Relaxed structures: ZrWN2

Films of ZrWN2 with (11-20) faces were cut to different thicknesses. Each has the bulk's composition, and bare surfaces. The in-plane lattice was held at the bulk's, and all atoms relaxed.

The (11-20) surface of ZrWN2 (P-6m2), 3.6 Å film, relaxed in PBEsol (Quantum ESPRESSO):
8
Lattice="4.3778 0 0 0 6.2988 0 0 0 14.8201" pbc="T T F"
N 0.252 5.325 6.204
Zr 2.441 5.333 6.347
N 2.441 1.018 6.776
W 0.252 0.922 6.966
W 0.252 4.071 7.854
N 2.441 4.167 8.044
Zr 2.441 2.183 8.473
N 0.252 2.176 8.616

The (11-20) surface of ZrWN2 (P-6m2), 5.5 Å film, relaxed in PBEsol (Quantum ESPRESSO):
12
Lattice="4.3778 0 0 0 6.2988 0 0 0 16.6402" pbc="T T F"
N 0.252 5.089 6.158
Zr 2.441 5.208 6.344
N 2.441 0.909 6.706
W 0.252 0.709 7.082
Zr 2.441 2.26 8.32
N 0.252 2.536 8.32
N 2.441 4.478 8.32
W 0.252 4.69 8.32
W 0.252 0.709 9.558
N 2.441 0.909 9.934
Zr 2.441 5.208 10.296
N 0.252 5.089 10.482

The (11-20) surface of ZrWN2 (P-6m2), 7.3 Å film, relaxed in PBEsol (Quantum ESPRESSO):
16
Lattice="4.3778 0 0 0 6.2988 0 0 0 18.4603" pbc="T T F"
N 0.252 4.986 6.183
Zr 2.441 5.147 6.325
N 2.441 0.788 6.857
W 0.252 0.602 7.189
N 0.252 2.431 8.16
N 2.441 4.389 8.232
Zr 2.441 2.248 8.359
W 0.252 4.604 8.389
W 0.252 1.455 10.071
Zr 2.441 5.397 10.101
N 2.441 1.24 10.229
N 0.252 5.581 10.301
W 0.252 3.752 11.272
N 2.441 3.938 11.604
Zr 2.441 1.997 12.135
N 0.252 1.836 12.277
